Monoclinic Mg4Zn3Cd3Se8Te2 from first principles

This crystal was derived from Mg2Zn3Se4Te (R3m; itself made from ZnSe by substitution) by replacing 50% of the Zn by Cd in an ordered pattern.

Method
PBEsol: plane-wave DFT (VASP), gave the structure
HSE06: hybrid DFT (VASP), at the PBEsol geometry
SevenNet-l3i5+D3(BJ): machine-learned potential, relaxed for itself

Computing times, on virtual CPUs of a shared Intel Xeon server
Method | k-points | One run
PBEsol (VASP) | 5×3×5 | 4.2 min on 4 CPUs
r2SCAN (VASP) | 5×3×5 | 7 min on 8 CPUs
LMBJ (VASP) | 5×3×5 | 5.2 min on 6 CPUs
HSE06 (VASP) | 3×2×3 | 9.2 min on 16 CPUs
SevenNet-l3i5+D3(BJ) | n/a | 1.2 s on 1 CPU
One run is the wall time to compute the 20-atom cell from scratch, at fixed geometry with those k-points, plus any analysis of its bands, orbitals and charges, which differs between methods.

Spin-orbit coupling is left out of the properties listed below, though the crystal holds Te.

Structure
The crystal is monoclinic (Cm). Its primitive cell in extended XYZ format, in Å:
20
Lattice="-4.2179 0 0 0 -7.3368 0.0211 2.109 1.1723 17.337" pbc="T T T"
Mg 0 -2.429 7.194
Mg -2.109 -6.169 7.187
Mg 0 -4.88 3.267
Mg -2.109 -1.264 3.206
Cd -2.109 -6.155 17.223
Cd -2.109 -1.264 13.876
Cd -2.109 -3.73 10.538
Zn 0 -2.52 17.234
Zn 0 -4.921 13.89
Zn 0 0.002 10.562
Se 0 -4.829 16.337
Se -2.109 -1.386 16.513
Se 0 0.092 13.013
Se -2.109 -3.819 13.163
Se 0 -2.335 9.754
Se -2.109 -6.268 9.761
Se 0 0.004 2.491
Se -2.109 -3.7 2.355
Te 0 -4.892 6.056
Te -2.109 -1.258 5.971

Properties
Property | PBEsol | HSE06 | SevenNet-l3i5+D3(BJ)
Band gap (eV) | 0.56 | 1.59 | n/a
Formation energy (eV/atom) | −0.747 | n/a | −0.754
Volume per atom (Å³) | 26.83 | n/a | 26.94
Harmonic-mean electron mass (m_e) | 0.107 | n/a | n/a

In PBEsol the gap is direct in this ordered cell; the valence edge is mainly Te p; the conduction edge is mainly Se s, Zn s and Cd s.